Relaxed structures from a DFT study of interstitial W in SnO2 (P42/mnm)

They can include metastable forms and reference structures, such as a clean host or a free molecule. Learned potentials proposed many of the starting structures, and made any amorphous part.

A periodic cell (O96Sn48W, charge +3, atomic moments summing to 1 μB), relaxed in r2SCAN:
145
Lattice="-9.5187 -9.5187 0 9.5187 -9.5187 0 0 -9.5187 9.6027" pbc="T T T"
O 1.511 -17.514 0.003
O -1.401 -15.783 0.001
O 3.289 -15.692 0.001
Sn -0.021 -14.268 0.001
Sn 4.757 -14.24 0.001
O -3.372 -12.757 0.001
O 1.426 -12.827 0.002
O 6.209 -12.804 0.001
O 3.299 -10.99 0.001
O -1.781 -10.781 0.001
Sn -3.948 -9.802 0.002
W -6.571 -9.475 0.006
Sn -0.046 -9.481 0.001
Sn 4.761 -9.533 0.001
Sn 9.4 -9.508 0.001
O 6.26 -8.093 0.001
O -3.274 -7.956 0.001
O 1.417 -8.049 0.002
O -1.456 -6.227 0.001
O 3.317 -6.239 0.001
Sn -0.04 -4.811 0.002
Sn 4.773 -4.8 0.001
O 1.371 -3.366 0.001
O -1.389 -1.528 0.001
O -8.261 -10.29 1.413
O -0.889 -18.132 1.619
Sn -2.375 -16.661 1.605
O -3.786 -15.186 1.595
O 0.877 -15.136 1.619
O -5.69 -13.45 1.624
O -0.935 -13.368 1.588
O 3.798 -13.372 1.611
Sn 2.353 -11.897 1.593
Sn 7.139 -11.917 1.604
O 0.852 -10.47 1.567
O 5.717 -10.439 1.589
O -5.918 -8.603 1.608
O -0.983 -8.603 1.615
O 3.827 -8.609 1.586
Sn 2.376 -7.151 1.592
Sn -2.377 -7.086 1.633
O -3.843 -5.657 1.602
O 0.935 -5.675 1.615
O -0.951 -3.872 1.608
Sn 2.354 -16.444 1.684
Sn -7.202 -12.128 1.661
Sn -2.368 -11.994 1.675
O -3.752 -10.513 1.849
O -1.358 -20.506 3.15
Sn 0.051 -19.009 3.222
O -3.322 -17.584 3.184
O 1.423 -17.508 3.211
O -6.197 -15.767 3.19
O -1.448 -15.759 3.207
Sn -4.736 -14.325 3.224
Sn -0.038 -14.258 3.244
Sn 4.772 -14.243 3.213
O 1.421 -12.807 3.203
O 6.211 -12.791 3.201
O -6.235 -11.022 3.167
O -1.391 -11.044 3.229
O 3.298 -10.98 3.178
Sn -0.012 -9.528 3.196
Sn 4.753 -9.53 3.171
O 1.428 -8.067 3.178
O -3.393 -8.046 3.175
O -1.463 -6.251 3.234
Sn -0.037 -4.798 3.206
O 3.336 -15.715 3.268
O -3.289 -12.872 3.261
O -8.147 -12.82 3.264
Sn -4.813 -9.535 3.263
Sn -2.361 -21.39 4.772
Sn 2.391 -21.414 4.826
O 0.968 -19.928 4.796
O -0.956 -18.149 4.806
O 3.785 -18.145 4.828
Sn -2.41 -16.698 4.796
Sn 2.359 -16.659 4.842
O -8.594 -15.195 4.796
O -3.826 -15.216 4.823
O 0.924 -15.195 4.808
O 5.693 -15.216 4.783
O -5.691 -13.358 4.789
O -0.966 -13.373 4.828
O 3.828 -13.357 4.816
O 8.553 -13.374 4.778
Sn -2.361 -11.871 4.834
Sn 2.391 -11.895 4.778
O -3.825 -10.43 4.838
O 0.97 -10.408 4.809
O 5.694 -10.43 4.768
O -0.958 -8.633 4.799
O 3.785 -8.626 4.778
Sn -2.411 -7.179 4.809
Sn 2.36 -7.14 4.763
Sn -4.814 -19.053 6.343
O -6.183 -15.716 6.339
O 6.229 -12.872 6.344
O 1.371 -12.82 6.34
Sn -0.037 -23.778 6.361
O 1.422 -22.326 6.402
O -1.393 -20.56 6.377
O 3.298 -20.499 6.427
Sn -0.012 -19.047 6.41
Sn 4.753 -19.049 6.434
O -3.391 -17.567 6.43
O 1.428 -17.586 6.427
O 6.196 -17.584 6.421
O -1.463 -15.77 6.371
O 3.321 -15.767 6.415
O 8.072 -15.76 6.398
Sn -0.037 -14.317 6.399
Sn 4.782 -14.325 6.381
Sn -4.747 -14.244 6.393
O -3.308 -12.791 6.404
O 3.283 -11.022 6.437
Sn 0.051 -9.49 6.383
O 1.421 -7.988 6.394
O -1.357 -10.988 6.455
O -3.755 -20.035 7.758
Sn -2.368 -21.513 7.93
Sn -7.164 -16.449 7.922
Sn 2.315 -12.126 7.943
O 0.879 -24.656 7.986
O -0.935 -22.887 8.017
O 3.799 -22.889 7.994
Sn 2.353 -21.416 8.013
O 0.852 -19.989 8.039
O 5.717 -19.958 8.016
O -5.916 -18.126 7.998
O -0.982 -18.121 7.99
O 3.827 -18.128 8.02
O 8.628 -18.132 7.985
Sn 2.376 -16.669 8.014
Sn 7.143 -16.661 8
Sn -2.377 -16.605 7.972
O -3.843 -15.176 8.003
O 0.935 -15.194 7.991
O 5.733 -15.186 8.009
O -0.95 -13.391 7.997
O 3.828 -13.45 7.98
Sn -2.38 -11.917 8.001
O 1.253 -10.289 8.19
O -6.202 -20.863 9.601

A periodic cell (O96Sn48W, charge +5, atomic moments summing to 0.9 μB), relaxed in r2SCAN:
145
Lattice="-9.5187 -9.5187 0 9.5187 -9.5187 0 0 -9.5187 9.6027" pbc="T T T"
Sn -0.004 -19.042 0.017
O 1.439 -17.574 0.014
O -1.468 -15.677 0.037
O -6.234 -10.959 0.003
O 8.06 -10.967 0.019
O 1.462 -8.143 0.04
O -1.467 -6.198 0.004
Sn 0.002 -4.763 0.03
O -3.293 -3.322 0.003
O 1.453 -3.31 0.025
O 1.456 -12.801 0.053
O -1.44 -11.063 0.067
Sn -2.459 -16.71 1.55
O 0.891 -15.21 1.548
Sn -2.602 -11.917 1.537
Sn 2.591 -11.902 1.536
O -0.946 -8.583 1.514
O -0.955 -18.089 1.589
Sn 2.442 -16.681 1.577
O -3.821 -15.193 1.611
O 3.9 -13.387 1.587
O -5.641 -13.322 1.591
Sn -7.144 -11.882 1.613
Sn 7.139 -11.911 1.607
O 5.649 -10.47 1.593
O -8.573 -10.379 1.637
O -3.896 -10.425 1.582
O -5.693 -8.602 1.616
O 3.85 -8.598 1.599
Sn -2.419 -7.121 1.582
Sn 2.421 -7.12 1.579
O -3.858 -5.715 1.601
O 0.927 -5.718 1.604
O -0.926 -3.852 1.62
O 0.808 -10.605 1.803
O -0.771 -13.347 1.861
O -1.487 -20.473 3.2
Sn -0.049 -19.008 3.201
O -3.31 -17.571 3.201
O 1.24 -17.282 3.201
O -1.43 -15.839 3.201
O -6.208 -15.737 3.201
O 3.279 -15.71 3.201
W 0.115 -14.827 3.201
Sn -4.799 -14.295 3.201
Sn 4.797 -14.305 3.201
O 1.655 -13.046 3.201
O -8.041 -12.837 3.201
O -3.303 -12.84 3.201
O 6.217 -12.84 3.201
Sn 0.017 -11.954 3.2
O -6.202 -10.969 3.201
O 3.306 -10.98 3.201
O -1.616 -10.851 3.2
Sn -4.774 -9.509 3.201
Sn 4.779 -9.512 3.201
Sn -0.08 -9.101 3.201
O -3.264 -8.114 3.201
O 1.545 -8.046 3.201
O -1.394 -6.321 3.201
Sn 0.017 -4.773 3.201
O -0.771 -13.347 4.54
O 0.807 -10.605 4.597
Sn 2.374 -21.4 4.789
O 0.946 -19.898 4.766
O -5.668 -18.117 4.803
O -0.956 -18.09 4.813
O 3.825 -18.12 4.786
Sn 2.442 -16.681 4.826
Sn -7.097 -16.639 4.823
Sn 7.1 -16.64 4.82
O -3.821 -15.193 4.79
O 5.661 -15.234 4.801
O 3.898 -13.388 4.815
O 8.592 -13.37 4.781
O -5.641 -13.322 4.811
Sn 7.139 -11.911 4.794
O 5.649 -10.471 4.809
O -3.897 -10.425 4.82
O 0.927 -5.718 4.797
Sn -2.459 -16.71 4.853
O 0.889 -15.211 4.854
Sn -2.602 -11.916 4.864
Sn 2.591 -11.902 4.866
O -0.946 -8.583 4.888
O 1.456 -12.802 6.349
O -1.44 -11.063 6.334
Sn 0.002 -23.8 6.371
O 1.453 -22.348 6.376
O -1.458 -20.485 6.383
O 3.284 -20.478 6.399
Sn -4.747 -19.031 6.416
Sn -0.004 -19.042 6.385
Sn 4.724 -19.013 6.428
O 1.439 -17.574 6.388
O 6.206 -17.588 6.407
O -6.232 -15.743 6.424
O -1.469 -15.676 6.365
O 3.282 -15.719 6.412
O 8.052 -15.717 6.398
Sn -4.788 -14.305 6.412
Sn 4.789 -14.308 6.429
O -3.272 -12.905 6.449
O 6.225 -12.841 6.398
Sn -0.019 -9.562 6.434
O 1.463 -8.143 6.362
O -3.308 -17.587 6.45
Sn -0.014 -14.232 6.463
O 3.281 -10.927 6.454
O 0.909 -24.723 7.99
O 3.832 -22.874 8.009
O -0.906 -22.835 7.982
Sn -2.378 -21.406 7.968
Sn 2.368 -21.439 7.969
O -3.836 -19.971 8.018
O 0.893 -20.003 8.003
O 5.683 -19.971 7.986
O -5.701 -18.104 7.993
O -0.926 -18.124 7.998
O 3.817 -18.104 8.012
O 8.592 -18.125 8.007
Sn -7.177 -16.68 7.998
Sn 2.342 -16.68 8.007
Sn -2.356 -16.645 8.014
Sn 7.162 -16.645 7.991
O -3.838 -15.227 7.987
O 0.908 -15.205 8.013
O 5.682 -15.226 8.018
O 3.832 -13.355 7.995
O -0.906 -13.316 8.022
Sn -2.378 -11.887 8.036
Sn 2.368 -11.92 8.036
O 0.894 -10.484 8.001
Sn -0.014 -23.752 9.541
O 3.28 -25.237 9.593
O -3.273 -22.424 9.555
O 3.281 -20.445 9.551
Sn -0.019 -19.081 9.57
Sn -4.794 -19.014 9.576
Sn 4.772 -19.031 9.588
O -3.312 -17.589 9.598
O 6.21 -17.587 9.555
O 3.286 -15.743 9.58
Sn -4.729 -14.308 9.576
Sn 4.731 -14.306 9.593

A periodic cell (O48Sn24W, charge +5, atomic moments summing to 0.9 μB), relaxed in r2SCAN:
73
Lattice="9.5187 0 0 0 9.5187 0 0 0 9.6027" pbc="T T T"
Sn 4.807 0.053 0.046
O 1.503 1.366 0.044
Sn 4.714 4.729 0.014
Sn 0.026 4.832 0.046
O 1.524 6.209 0.033
Sn -0.001 9.479 0.037
O 8.029 3.441 0.059
O 8.058 8.062 0.068
O 3.918 1.026 1.598
O 8.607 0.963 1.596
Sn 2.391 2.404 1.596
Sn 7.125 2.383 1.594
O 0.92 3.82 1.594
O 5.59 3.76 1.596
O 3.894 5.751 1.597
O 8.624 5.754 1.597
Sn 7.072 7.075 1.596
Sn 2.46 7.214 1.594
O 0.948 8.575 1.597
O 5.658 8.56 1.602
O 8.028 3.439 3.135
Sn 0.029 4.826 3.145
O 8.059 8.06 3.125
Sn 4.802 0.06 3.158
O 1.508 1.363 3.151
O 3.246 3.322 3.243
Sn 4.717 4.73 3.18
O 1.525 6.208 3.155
Sn 9.517 9.481 3.157
O 6.262 1.495 3.255
O 6.268 6.078 3.251
O 3.3 8.185 3.259
O 5.799 8.576 4.606
Sn 2.151 2.394 4.723
Sn 7.371 2.458 4.727
Sn 7.282 7.132 4.715
O 8.718 0.977 4.78
O 0.819 3.845 4.779
O 3.863 5.727 4.764
O 8.647 5.706 4.808
Sn 2.313 7.138 4.755
O 0.844 8.532 4.8
O 3.949 1.163 4.905
O 5.517 3.526 5.054
O 6.482 1.336 6.394
O 1.492 1.422 6.399
W 4.731 1.947 6.414
O 3.242 3.3 6.394
O 8.059 3.397 6.399
Sn 0.028 4.815 6.395
Sn 4.708 4.953 6.395
O 1.542 6.155 6.398
O 6.041 6.523 6.399
O 3.21 8.065 6.397
O 7.952 8.143 6.4
Sn 5.079 8.579 6.398
Sn 0.003 9.49 6.396
O 5.513 3.519 7.746
O 3.947 1.161 7.904
O 8.72 0.978 8.015
O 0.809 3.846 8.015
O 3.865 5.725 8.029
O 8.645 5.707 7.984
Sn 2.316 7.139 8.038
O 0.848 8.535 7.996
Sn 2.139 2.397 8.072
Sn 7.376 2.458 8.071
Sn 7.279 7.131 8.084
O 5.798 8.579 8.19
O 6.262 1.492 9.539
O 3.24 3.323 9.547
O 6.265 6.078 9.545
O 3.303 8.184 9.536

A periodic cell (O48Sn24W, charge +6), relaxed in HSE06:
73
Lattice="9.5187 0 0 0 9.5187 0 0 0 9.6027" pbc="T T T"
O 3.292 3.274 0.028
Sn 4.797 4.675 0.012
Sn 0.037 4.767 0.012
O 6.287 6.106 0.019
O 3.304 8.063 0.008
Sn 0.004 9.447 0.037
O 1.475 1.374 0.116
O 8.118 3.331 0.111
O 1.484 6.186 0.134
O 8.104 7.951 0.137
O 8.6 0.945 1.594
Sn 2.55 2.311 1.612
Sn 7.053 2.285 1.56
O 5.745 3.789 1.65
O 3.972 5.618 1.641
Sn 2.643 7.09 1.597
Sn 6.928 7.112 1.599
O 5.628 8.585 1.633
O 3.904 0.869 1.651
O 0.946 3.794 1.714
O 0.834 8.447 1.869
O 8.814 5.64 1.969
Sn 9.499 0.384 3.249
O 8.223 3.185 3.25
W 0.103 4.271 3.248
O 6.301 1.427 3.251
O 1.468 1.643 3.25
O 3.357 3.26 3.251
Sn 4.824 4.661 3.251
O 1.665 6.003 3.252
O 6.26 6.151 3.251
Sn 0.051 7.122 3.259
O 3.349 8.024 3.251
O 7.903 8.134 3.252
Sn 4.798 9.516 3.251
O 8.81 5.641 4.54
O 0.836 8.451 4.639
O 0.945 3.797 4.786
O 3.902 0.868 4.85
O 8.601 0.945 4.906
Sn 2.549 2.311 4.889
Sn 7.053 2.287 4.943
O 5.745 3.79 4.852
O 3.976 5.619 4.862
Sn 2.647 7.091 4.907
Sn 6.925 7.11 4.905
O 5.626 8.584 4.87
O 1.474 1.375 6.385
O 8.119 3.329 6.391
O 1.485 6.187 6.367
O 8.102 7.952 6.365
O 6.248 1.411 6.525
O 3.292 3.274 6.473
Sn 4.797 4.673 6.491
Sn 0.037 4.768 6.487
O 6.286 6.106 6.486
O 3.306 8.064 6.496
Sn 0.004 9.447 6.465
Sn 4.775 9.507 6.504
O 3.822 0.893 8.053
O 8.637 0.88 8.052
Sn 2.341 2.298 8.052
Sn 7.242 2.388 8.052
O 0.936 3.804 8.051
O 5.744 3.779 8.053
O 3.851 5.632 8.053
O 8.664 5.701 8.052
Sn 2.382 7.067 8.052
Sn 7.184 7.122 8.053
O 0.9 8.5 8.052
O 5.719 8.542 8.053
O 6.249 1.41 9.579
Sn 4.775 9.505 9.601

A periodic cell (O48Sn24W, charge +5, net moment 1 μB), relaxed in HSE06:
73
Lattice="9.5187 0 0 0 9.5187 0 0 0 9.6027" pbc="T T T"
Sn 4.78 0.002 0.009
O 6.26 1.408 0.002
O 3.292 3.281 0.023
Sn 4.803 4.669 0.013
Sn 0.034 4.775 0.02
O 6.303 6.09 0.016
O 3.303 8.088 0.007
Sn 0.011 9.437 0.037
O 1.492 1.354 0.104
O 8.085 3.342 0.091
O 1.512 6.195 0.121
O 8.095 7.958 0.129
O 8.602 0.919 1.576
Sn 2.518 2.34 1.607
Sn 7.082 2.309 1.584
O 0.931 3.787 1.622
O 3.999 5.647 1.634
Sn 2.645 7.099 1.593
Sn 6.951 7.092 1.599
O 5.614 8.553 1.633
O 3.883 0.887 1.663
O 5.714 3.77 1.655
O 8.81 5.664 1.926
O 0.842 8.44 1.869
Sn 9.467 0.377 3.252
O 6.302 1.391 3.251
O 1.364 1.746 3.251
O 8.202 3.083 3.251
O 3.322 3.289 3.251
W 0.149 4.216 3.25
Sn 4.815 4.668 3.251
O 1.697 5.99 3.251
O 6.27 6.145 3.251
Sn 0.062 7.077 3.252
O 3.343 8.034 3.251
O 7.932 8.134 3.252
Sn 4.799 9.517 3.251
O 8.809 5.665 4.577
O 0.841 8.441 4.634
O 3.883 0.886 4.839
O 5.713 3.77 4.847
O 8.601 0.919 4.928
Sn 2.518 2.341 4.895
Sn 7.081 2.31 4.918
O 0.932 3.788 4.88
O 3.999 5.647 4.868
Sn 2.645 7.099 4.909
Sn 6.951 7.092 4.904
O 5.615 8.554 4.87
O 1.492 1.354 6.398
O 8.085 3.341 6.411
O 1.512 6.196 6.381
O 8.094 7.959 6.375
Sn 4.78 0.002 6.493
O 6.259 1.408 6.5
O 3.291 3.282 6.479
Sn 4.803 4.669 6.49
Sn 0.034 4.775 6.482
O 6.303 6.091 6.487
O 3.303 8.088 6.495
Sn 0.011 9.437 6.466
O 3.848 0.915 8.052
O 8.639 0.871 8.053
Sn 2.343 2.305 8.053
Sn 7.233 2.375 8.052
O 0.926 3.8 8.052
O 5.718 3.755 8.053
O 3.88 5.651 8.052
O 8.684 5.722 8.052
Sn 2.397 7.071 8.053
Sn 7.181 7.125 8.053
O 0.898 8.492 8.053
O 5.714 8.544 8.053

A periodic cell (O48Sn24W, charge +4), relaxed in HSE06:
73
Lattice="9.5187 0 0 0 9.5187 0 0 0 9.6027" pbc="T T T"
W 2.902 0.046 0.005
Sn 9.361 0.027 -0.001
O 6.324 1.541 0
O 3.322 3.296 0
O 8.122 3.262 0
Sn 4.793 4.769 0
Sn 9.45 4.759 -0.001
O 1.354 6.207 -0.001
O 6.143 6.337 0
O 7.858 8.178 0
O 1.236 8.761 1.381
O 3.523 0.848 1.575
O 8.602 0.913 1.624
Sn 7.164 2.449 1.637
O 5.733 3.901 1.596
O 0.904 3.957 1.617
O 3.788 5.586 1.615
O 8.566 5.644 1.603
Sn 2.343 2.624 1.676
Sn 2.283 6.915 1.672
Sn 7.17 7.05 1.668
O 5.81 8.569 1.803
O 6.11 1.482 3.149
O 3.302 8.006 3.142
Sn 0.04 0.054 3.221
O 1.413 1.561 3.182
O 3.374 3.29 3.242
O 8.067 3.251 3.24
Sn 9.452 4.746 3.249
Sn 4.807 4.777 3.231
O 8.221 8.015 3.17
O 6.233 6.239 3.251
O 1.344 6.252 3.272
Sn 4.732 9.478 3.25
O 3.761 0.857 4.801
O 8.54 0.878 4.803
Sn 7.071 2.316 4.802
Sn 2.365 2.393 4.801
O 5.706 3.835 4.801
O 0.936 3.866 4.801
O 3.825 5.684 4.801
O 8.529 5.653 4.801
Sn 2.403 7.166 4.801
Sn 7.208 7.204 4.802
O 5.728 8.624 4.803
O 1.021 8.702 4.801
O 1.344 6.251 6.33
Sn 0.043 0.052 6.384
O 1.415 1.558 6.419
O 3.375 3.288 6.361
O 8.067 3.251 6.363
Sn 9.453 4.746 6.353
Sn 4.806 4.777 6.372
O 6.234 6.237 6.352
O 8.223 8.012 6.433
Sn 4.729 9.48 6.356
O 6.109 1.484 6.454
O 3.301 8.007 6.46
O 5.812 8.57 7.798
Sn 2.344 2.62 7.926
Sn 2.283 6.916 7.929
Sn 7.17 7.05 7.935
O 3.524 0.847 8.031
O 8.601 0.913 7.978
Sn 7.165 2.449 7.966
O 5.733 3.9 8.007
O 0.905 3.955 7.986
O 3.788 5.586 7.987
O 8.566 5.643 8
O 1.228 8.759 8.217
O 1.509 1.514 9.601
O 3.323 7.766 9.6
Sn 5.533 9.278 9.601

A periodic cell (O48Sn24W, charge +3, net moment 1 μB), relaxed in HSE06:
73
Lattice="9.5187 0 0 0 9.5187 0 0 0 9.6027" pbc="T T T"
Sn 9.355 0.034 0.001
O 8.123 3.245 -0.001
O 3.319 3.321 0
Sn 9.447 4.741 0.001
Sn 4.795 4.769 0.002
O 1.324 6.182 0.003
O 6.141 6.342 -0.001
O 3.265 7.699 0.008
O 7.947 8.109 0
O 1.205 8.755 1.406
O 3.543 0.893 1.601
O 8.596 0.906 1.631
Sn 7.164 2.433 1.637
O 0.905 3.942 1.626
O 5.74 3.889 1.593
O 3.799 5.572 1.626
O 8.546 5.621 1.607
Sn 2.355 2.609 1.678
Sn 2.295 6.91 1.66
Sn 7.181 7.06 1.661
O 5.848 8.599 1.793
O 3.307 8.005 3.141
Sn 0.056 0.039 3.213
O 6.116 1.492 3.157
O 1.396 1.567 3.197
O 8.072 3.248 3.237
Sn 4.813 4.773 3.23
Sn 9.454 4.751 3.248
O 6.231 6.247 3.244
O 8.227 8.008 3.177
Sn 4.709 9.505 3.228
O 3.364 3.308 3.252
O 1.353 6.252 3.268
O 3.754 0.871 4.801
O 8.541 0.863 4.796
Sn 7.085 2.314 4.799
Sn 2.359 2.401 4.801
O 5.72 3.841 4.801
O 0.932 3.878 4.803
O 3.841 5.69 4.803
O 8.524 5.659 4.801
Sn 2.416 7.162 4.804
Sn 7.191 7.214 4.801
O 5.712 8.639 4.799
O 1.03 8.692 4.802
O 3.364 3.31 6.348
O 1.354 6.255 6.341
Sn 0.049 0.048 6.379
O 6.118 1.491 6.443
O 1.396 1.566 6.405
O 8.074 3.246 6.364
Sn 4.815 4.773 6.373
Sn 9.452 4.753 6.355
O 6.232 6.247 6.359
O 8.233 8.008 6.425
Sn 4.712 9.503 6.37
O 3.308 8.006 6.467
O 5.853 8.604 7.806
Sn 2.354 2.616 7.923
Sn 7.182 7.062 7.941
O 3.545 0.906 7.994
O 8.598 0.902 7.971
Sn 7.164 2.434 7.965
O 0.904 3.947 7.977
O 5.739 3.889 8.01
O 3.801 5.572 7.979
O 8.546 5.621 7.997
Sn 2.297 6.909 7.951
O 1.23 8.76 8.221
W 2.845 0.051 9.591
O 6.349 1.504 9.601
O 1.48 1.556 9.601
Sn 5.435 9.288 9.601

A periodic cell (O48Sn24W, charge +2), relaxed in HSE06:
73
Lattice="9.5187 0 0 0 9.5187 0 0 0 9.6027" pbc="T T T"
Sn 9.343 0.042 0.009
O 6.339 1.509 0
O 3.325 3.317 0.006
Sn 9.452 4.747 0.009
Sn 4.794 4.767 0.014
O 1.329 6.187 0.01
Sn 5.414 9.294 0.007
O 3.295 7.712 0.059
O 1.178 8.758 1.407
O 3.537 0.846 1.573
O 8.578 0.911 1.64
Sn 7.165 2.435 1.638
O 0.92 3.921 1.618
O 5.747 3.889 1.598
O 3.791 5.561 1.638
O 8.553 5.615 1.614
Sn 2.365 2.561 1.663
Sn 2.298 6.927 1.678
Sn 7.18 7.053 1.656
O 5.853 8.587 1.78
Sn 0.059 0.029 3.202
O 6.119 1.502 3.16
O 1.396 1.563 3.197
O 3.369 3.283 3.241
O 8.08 3.257 3.238
Sn 9.471 4.737 3.246
Sn 4.805 4.765 3.231
O 6.227 6.237 3.241
O 3.306 7.998 3.166
O 8.224 8.002 3.173
Sn 4.699 9.517 3.207
O 1.35 6.241 3.28
O 3.757 0.87 4.814
O 8.54 0.869 4.781
Sn 7.089 2.323 4.797
Sn 2.363 2.394 4.801
O 5.724 3.845 4.801
O 0.943 3.878 4.812
O 3.831 5.678 4.807
O 8.526 5.662 4.796
Sn 2.413 7.159 4.819
Sn 7.189 7.208 4.793
O 5.719 8.641 4.779
O 1.026 8.688 4.805
O 3.364 3.324 6.343
Sn 0.034 0.062 6.366
O 6.123 1.491 6.44
O 1.386 1.578 6.408
O 8.076 3.256 6.365
Sn 4.818 4.776 6.375
Sn 9.447 4.772 6.354
O 6.228 6.25 6.359
O 1.357 6.265 6.366
O 8.23 8.009 6.423
Sn 4.736 9.488 6.356
O 3.329 7.996 6.474
O 5.857 8.606 7.81
Sn 2.34 2.656 7.92
Sn 7.179 7.066 7.945
O 3.515 0.937 7.984
O 8.586 0.899 7.966
Sn 7.162 2.436 7.967
O 5.734 3.888 8.011
O 0.896 3.973 7.974
O 3.802 5.573 7.991
O 8.537 5.624 8.003
Sn 2.322 6.923 7.978
O 1.275 8.756 8.238
W 2.823 0.061 9.491
O 1.453 1.558 9.584
O 8.126 3.249 9.602
O 6.143 6.327 9.601
O 7.962 8.095 9.6

A periodic cell (O48Sn24W, charge +6), relaxed in DD-RSH-CAM:
73
Lattice="9.5187 0 0 0 9.5187 0 0 0 9.6027" pbc="T T T"
O 3.295 3.266 0.031
Sn 4.797 4.675 0.013
Sn 0.046 4.759 0.007
O 6.28 6.116 0.025
O 3.305 8.055 0.015
Sn 4.774 9.506 0
Sn 9.517 9.452 0.035
O 1.479 1.375 0.113
O 8.117 3.329 0.107
O 1.49 6.182 0.13
O 8.091 7.956 0.135
O 3.907 0.875 1.648
O 8.605 0.945 1.602
Sn 2.549 2.31 1.612
Sn 7.053 2.287 1.558
O 5.741 3.785 1.649
O 3.978 5.616 1.641
Sn 2.646 7.079 1.6
Sn 6.911 7.128 1.599
O 5.621 8.596 1.636
O 0.943 3.789 1.731
O 0.816 8.445 1.874
O 8.837 5.639 1.974
O 8.228 3.183 3.25
W 0.088 4.272 3.249
Sn 4.789 0.007 3.252
Sn 9.51 0.389 3.251
O 6.301 1.434 3.251
O 1.488 1.624 3.251
O 3.353 3.26 3.251
Sn 4.826 4.658 3.251
O 1.669 6.032 3.252
O 6.253 6.16 3.251
Sn 0.054 7.117 3.256
O 3.354 8.019 3.252
O 7.906 8.102 3.252
O 8.834 5.641 4.533
O 0.816 8.448 4.632
O 0.942 3.792 4.77
O 3.907 0.876 4.854
O 8.604 0.947 4.899
Sn 2.549 2.31 4.889
Sn 7.053 2.288 4.944
O 5.741 3.785 4.853
O 3.98 5.617 4.861
Sn 2.648 7.08 4.904
Sn 6.911 7.126 4.905
O 5.621 8.595 4.867
O 1.479 1.376 6.388
O 8.117 3.327 6.396
O 1.491 6.183 6.372
O 8.09 7.958 6.368
O 6.249 1.415 6.521
O 3.295 3.267 6.47
Sn 4.797 4.674 6.489
Sn 0.045 4.761 6.492
O 6.28 6.116 6.479
O 3.306 8.056 6.488
Sn 4.774 9.506 6.503
Sn 9.517 9.452 6.467
O 3.828 0.886 8.053
O 8.633 0.879 8.052
Sn 2.35 2.298 8.052
Sn 7.233 2.385 8.053
O 0.94 3.8 8.051
O 5.74 3.785 8.053
O 3.855 5.63 8.053
O 8.667 5.694 8.052
Sn 2.388 7.072 8.052
Sn 7.18 7.116 8.053
O 0.897 8.505 8.053
O 5.715 8.545 8.053
O 6.249 1.415 9.583

A periodic cell (O48Sn24W, charge +4), relaxed in DD-RSH-CAM:
73
Lattice="9.5187 0 0 0 9.5187 0 0 0 9.6027" pbc="T T T"
Sn 9.357 0.021 -0.001
W 2.897 0.054 0.005
O 6.376 1.524 0.001
O 3.295 3.308 0
O 8.097 3.299 0
Sn 4.789 4.763 0
Sn 9.454 4.768 -0.001
O 1.386 6.184 -0.001
O 6.174 6.305 0
O 7.854 8.175 0
Sn 5.551 9.294 -0.001
O 1.219 8.746 1.378
O 3.509 0.849 1.567
O 8.62 0.921 1.623
Sn 7.173 2.458 1.638
O 0.879 3.934 1.618
O 5.708 3.877 1.596
O 3.813 5.605 1.614
O 8.591 5.668 1.605
Sn 2.333 2.619 1.68
Sn 2.299 6.92 1.668
Sn 7.167 7.045 1.671
O 5.794 8.558 1.79
O 6.132 1.468 3.148
O 3.296 8.016 3.15
Sn 0.029 0.062 3.229
O 1.421 1.55 3.189
O 3.348 3.306 3.24
O 8.052 3.271 3.239
Sn 4.801 4.774 3.23
Sn 9.458 4.75 3.25
O 6.245 6.223 3.249
O 8.195 8.032 3.173
O 1.371 6.237 3.263
Sn 4.74 9.474 3.25
O 3.788 0.868 4.801
O 8.546 0.901 4.803
Sn 7.068 2.33 4.802
Sn 2.367 2.394 4.801
O 5.685 3.824 4.801
O 0.922 3.857 4.801
O 3.838 5.691 4.801
O 8.556 5.671 4.801
Sn 2.401 7.16 4.801
Sn 7.204 7.188 4.802
O 5.716 8.608 4.803
O 0.996 8.684 4.801
O 1.371 6.237 6.338
Sn 0.031 0.059 6.377
O 1.423 1.548 6.412
O 3.349 3.304 6.363
O 8.052 3.272 6.365
Sn 9.459 4.749 6.353
Sn 4.801 4.773 6.372
O 6.245 6.222 6.354
O 8.197 8.03 6.43
Sn 4.738 9.476 6.356
O 6.131 1.469 6.455
O 3.294 8.017 6.452
O 5.796 8.558 7.813
Sn 2.334 2.616 7.922
Sn 2.299 6.921 7.933
Sn 7.167 7.045 7.932
O 3.509 0.847 8.038
O 8.618 0.922 7.98
Sn 7.173 2.458 7.966
O 0.88 3.933 7.985
O 5.708 3.876 8.008
O 3.812 5.605 7.987
O 8.591 5.667 7.997
O 1.21 8.744 8.219
O 1.516 1.508 9.601
O 3.308 7.787 9.6
